Computed properties of LaTiY2O6 (P3m1)

LaTiY2O6 was derived from LaYO3 (P3m1; itself made from La2O3 by substitution) by replacing 50% of the La by Lu in an ordered pattern, then replacing Lu by Ti.

The geometry is from PBE (VASP, 520 eV cutoff) under symmetry constraints. Values from the machine-learned potential SevenNet-l3i5 follow a separate relaxation.

Computing times, on virtual CPUs of a shared server
Method | k-points | One run
PBE (VASP) | 10×10×3 | 3.4 min on 4 CPUs
SevenNet-l3i5 | n/a | under 1 s on 1 CPU
One run is the wall time to compute the 10-atom cell from scratch, at fixed geometry with those k-points, plus any analysis of its bands, orbitals and charges, which differs between methods.

A machine-learned potential finds that this structure, once disturbed, distorts and gains at least 52 meV per atom. The density of states is a broadened average over interpolated bands, and can be 20% or more from the value at the Fermi level itself. PBE often misses the gap of magnetic compounds like this one. The spins were started parallel, and another order may lie lower.

data_LaTiY2O6
_symmetry_space_group_name_H-M 'P3m1'
_symmetry_Int_Tables_number 156
_cell_length_a 3.687
_cell_length_b 3.687
_cell_length_c 11.466
_cell_angle_alpha 90
_cell_angle_beta 90
_cell_angle_gamma 120
loop_
_atom_site_label
_atom_site_fract_x
_atom_site_fract_y
_atom_site_fract_z
O1 0.3333 0.6667 0.1989
O2 0.3333 0.6667 0.6541
O3 0 0 0.3443
O4 0 0 0.8082
O5 0.6667 0.3333 0.0195
O6 0.6667 0.3333 0.4817
Y1 0 0 0.1449
Y2 0 0 0.5983
Ti1 0.3333 0.6667 0.376
La1 0.3333 0.6667 0.8741

Property | Method and value
Formation energy (eV/atom) | PBE gives −3.197, SevenNet-l3i5 gives −3.173
Spin moment per atom (μB) | PBE gives 0.10
Volume per atom (Å³) | PBE gives 13.50, SevenNet-l3i5 gives 13.51
Density of states at E_F (states/eV per atom) | PBE gives 0.25

It has no band gap in PBE, and the states at the Fermi level are mainly Ti d.

At 0 K, SevenNet-l3i5 finds it unstable against strain.